Monoclinic Li2Ag2CuTeO6 from first principles

This crystal was derived from Ag4CuTeO6 (C2/c) by replacing 50% of the Ag by Li in an ordered pattern.

Method
We optimised the atoms and lattice with plane-wave r2SCAN in our DFT code, keeping the symmetry. We then ran the hybrid HSE06 (our DFT code) on the result. For comparison we relaxed it with PBEsol (our DFT code).

Computing times, on virtual CPUs of a shared Intel Xeon server
Method | k-points | One run
r2SCAN (our DFT code) | 5×5×6 | 2.4 min on 8 CPUs
r2SCAN (VASP) | 5×5×6 | not given
PBEsol (our DFT code) | 5×5×6 | 2.2 min on 4 CPUs
r2SCAN+D4 (our DFT code) | 5×5×6 | 3.7 min on 2 CPUs
HSE03 (our DFT code) | 5×5×6 | 2.3 min on 16 CPUs
HSE06 (our DFT code) | 5×5×6 | 3.4 min on 16 CPUs
PBEsol+DMFT (w2dynamics) | 6×6×6 | not given
One run is the wall time to compute the 24-atom cell from scratch, at fixed geometry with those k-points, plus any analysis of its bands, orbitals and charges, which differs between methods. DMFT's k-points and times are for primitive cells, which can have fewer atoms, and one run covers its bands and all the iterations of its loop.

An atom moved by 0.8 Å as the cell relaxed, so its bonds may not be those that it was built with. Spin-orbit coupling is left out of the properties listed below, though the crystal holds Te. Bulk Li2Ag2CuTeO6 was computed with parallel spins. At its relaxed geometry under PBEsol, one antiparallel start ends within 15 meV per magnetic atom, so the true order is left open.

Structure
Monoclinic, C2/c (No. 15), with a = 10.348 Å, b = 9.483 Å, c = 5.924 Å, β = 103.3°
O 8f (0.0819, 0.221, 0.580), 8f (0.1206, 0.070, 0.214), 8f (0.1262, 0.366, 0.207)
Cu 4e (0, 0.084, 3/4)
Ag 4c (1/4, 1/4, 0), 4e (0, 0.575, 1/4)
Li 8f (0.2205, 0.077, 0.559)
Te 4e (0, 0.227, 1/4)

Properties
Property | Method and value
Band gap (eV) | r2SCAN gives 0.88, HSE06 gives 1.95, PBEsol gives 0.26
Formation energy (eV/atom) | r2SCAN gives −1.114, PBEsol gives −0.995
Spin moment per atom (μB) | r2SCAN gives 0.08, HSE06 gives 0.08, PBEsol gives 0.08
Volume per atom (Å³) | r2SCAN gives 11.78, PBEsol gives 11.63
Harmonic-mean electron mass (m_e) | HSE06 gives 0.389

In r2SCAN the valence edge is mainly O p and Ag d. Dynamical mean-field theory (PBEsol+DMFT in w2dynamics; U = 9.4 eV and J = 0.98 eV on Cu d; a static U of 8 eV on O p and 2 eV on Te p) describes the paramagnet at 600 K. Such results depend on U and J, and a gap is typically 0.6 eV off. The paramagnet is an insulator, whose states are 3% Cu d just below the gap and 2% just above. It has a gap of about 1.4 eV and unscreened d moments of up to 0.9 μB.

Stability
At 0 K, the machine-learned potential MACE-MPA-0 finds no imaginary vibration in a supercell of 48 atoms.